Relaxed structures: In2AlNAs2

In In2AlNAs2, every As atom was replaced by P or Sb. Each began in the structure of In2AlNAs2, and the atoms and the lattice relaxed within its symmetry.

In2AlNAs2 (I-4m2), relaxed in r2SCAN+SOC (our DFT code):
{"group": "I-4m2", "cell": {"a": 3.958, "c": 16.664}, "sites": [["Al", "2c", 0, 0.5, 0.25], ["As", "4e", 0, 0, 0.1653], ["In", "4f", 0, 0.5, 0.565], ["N", "2b", 0, 0, 0.5]]}

In2AlNAs2 (I-4m2), relaxed in SCAN+rVV10 (VASP):
{"group": "I-4m2", "cell": {"a": 3.947, "c": 16.583}, "sites": [["Al", "2c", 0, 0.5, 0.25], ["As", "4e", 0, 0, 0.1652], ["In", "4f", 0, 0.5, 0.5652], ["N", "2b", 0, 0, 0.5]]}

In2AlNAs2 (I-4m2), relaxed in HISS (our DFT code):
{"group": "I-4m2", "cell": {"a": 3.928, "c": 16.545}, "sites": [["Al", "2c", 0, 0.5, 0.25], ["As", "4e", 0, 0, 0.1646], ["In", "4f", 0, 0.5, 0.5648], ["N", "2b", 0, 0, 0.5]]}

In2AlNAs2 (I-4m2), relaxed in HSE06 (our DFT code):
{"group": "I-4m2", "cell": {"a": 3.953, "c": 16.663}, "sites": [["Al", "2c", 0, 0.5, 0.25], ["As", "4e", 0, 0, 0.165], ["In", "4f", 0, 0.5, 0.5649], ["N", "2b", 0, 0, 0.5]]}

In2AlNP2 (I-4m2), relaxed in PBEsol (our DFT code):
{"group": "I-4m2", "cell": {"a": 3.851, "c": 16.277}, "sites": [["Al", "2c", 0, 0.5, 0.25], ["In", "4f", 0, 0.5, 0.5689], ["N", "2b", 0, 0, 0.5], ["P", "4e", 0, 0, 0.1671]]}

In2AlNP2 (I-4m2), relaxed in r2SCAN+SOC (our DFT code):
{"group": "I-4m2", "cell": {"a": 3.864, "c": 16.302}, "sites": [["Al", "2c", 0, 0.5, 0.25], ["In", "4f", 0, 0.5, 0.569], ["N", "2b", 0, 0, 0.5], ["P", "4e", 0, 0, 0.1673]]}

In2AlNP2 (I-4m2), relaxed in SCAN+rVV10 (VASP):
{"group": "I-4m2", "cell": {"a": 3.847, "c": 16.266}, "sites": [["Al", "2c", 0, 0.5, 0.25], ["In", "4f", 0, 0.5, 0.5697], ["N", "2b", 0, 0, 0.5], ["P", "4e", 0, 0, 0.1676]]}

In2AlNP2 (I-4m2), relaxed in HISS (our DFT code):
{"group": "I-4m2", "cell": {"a": 3.834, "c": 16.194}, "sites": [["Al", "2c", 0, 0.5, 0.25], ["In", "4f", 0, 0.5, 0.5687], ["N", "2b", 0, 0, 0.5], ["P", "4e", 0, 0, 0.1667]]}

In2AlNP2 (I-4m2), relaxed in HSE06 (our DFT code):
{"group": "I-4m2", "cell": {"a": 3.856, "c": 16.297}, "sites": [["Al", "2c", 0, 0.5, 0.25], ["In", "4f", 0, 0.5, 0.5689], ["N", "2b", 0, 0, 0.5], ["P", "4e", 0, 0, 0.1672]]}

In2AlNSb2 (I-4m2), relaxed in r2SCAN+SOC (our DFT code):
{"group": "I-4m2", "cell": {"a": 4.175, "c": 17.646}, "sites": [["Al", "2c", 0, 0.5, 0.25], ["In", "4f", 0, 0.5, 0.5558], ["N", "2b", 0, 0, 0.5], ["Sb", "4e", 0, 0, 0.1603]]}

In2AlNSb2 (I-4m2), relaxed in SCAN+rVV10 (VASP):
{"group": "I-4m2", "cell": {"a": 4.152, "c": 17.626}, "sites": [["Al", "2c", 0, 0.5, 0.25], ["In", "4f", 0, 0.5, 0.5559], ["N", "2b", 0, 0, 0.5], ["Sb", "4e", 0, 0, 0.1599]]}

In2AlNSb2 (I-4m2), relaxed in HISS (our DFT code):
{"group": "I-4m2", "cell": {"a": 4.15, "c": 17.396}, "sites": [["Al", "2c", 0, 0.5, 0.25], ["In", "4f", 0, 0.5, 0.5561], ["N", "2b", 0, 0, 0.5], ["Sb", "4e", 0, 0, 0.1597]]}

In2AlNSb2 (I-4m2), relaxed in HSE06 (our DFT code):
{"group": "I-4m2", "cell": {"a": 4.174, "c": 17.524}, "sites": [["Al", "2c", 0, 0.5, 0.25], ["In", "4f", 0, 0.5, 0.5562], ["N", "2b", 0, 0, 0.5], ["Sb", "4e", 0, 0, 0.1601]]}

In2AlNP2 (I-4m2), held on the lattice of In2AlNAs2, relaxed in r2SCAN (our DFT code):
{"group": "I-4m2", "cell": {"a": 3.961, "c": 16.648}, "sites": [["Al", "2c", 0, 0.5, 0.25], ["In", "4f", 0, 0.5, 0.5693], ["N", "2b", 0, 0, 0.5], ["P", "4e", 0, 0, 0.1674]]}

In2AlNP2 (I-4m2), held on the lattice of In2AlNAs2, relaxed in PBEsol (our DFT code):
{"group": "I-4m2", "cell": {"a": 3.95, "c": 16.622}, "sites": [["Al", "2c", 0, 0.5, 0.25], ["In", "4f", 0, 0.5, 0.5692], ["N", "2b", 0, 0, 0.5], ["P", "4e", 0, 0, 0.1671]]}

In2AlNP2 (I-4m2), held on the lattice of In2AlNAs2, relaxed in r2SCAN+SOC (our DFT code):
{"group": "I-4m2", "cell": {"a": 3.96, "c": 16.65}, "sites": [["Al", "2c", 0, 0.5, 0.25], ["In", "4f", 0, 0.5, 0.5693], ["N", "2b", 0, 0, 0.5], ["P", "4e", 0, 0, 0.1673]]}

In2AlNP2 (I-4m2), held on the lattice of In2AlNAs2, relaxed in SCAN+rVV10 (VASP):
{"group": "I-4m2", "cell": {"a": 3.949, "c": 16.571}, "sites": [["Al", "2c", 0, 0.5, 0.25], ["In", "4f", 0, 0.5, 0.5697], ["N", "2b", 0, 0, 0.5], ["P", "4e", 0, 0, 0.1675]]}

In2AlNP2 (I-4m2), held on the lattice of In2AlNAs2, relaxed in HISS (our DFT code):
{"group": "I-4m2", "cell": {"a": 3.931, "c": 16.525}, "sites": [["Al", "2c", 0, 0.5, 0.25], ["In", "4f", 0, 0.5, 0.569], ["N", "2b", 0, 0, 0.5], ["P", "4e", 0, 0, 0.1666]]}

In2AlNP2 (I-4m2), held on the lattice of In2AlNAs2, relaxed in HSE06 (our DFT code):
{"group": "I-4m2", "cell": {"a": 3.955, "c": 16.646}, "sites": [["Al", "2c", 0, 0.5, 0.25], ["In", "4f", 0, 0.5, 0.5693], ["N", "2b", 0, 0, 0.5], ["P", "4e", 0, 0, 0.1671]]}
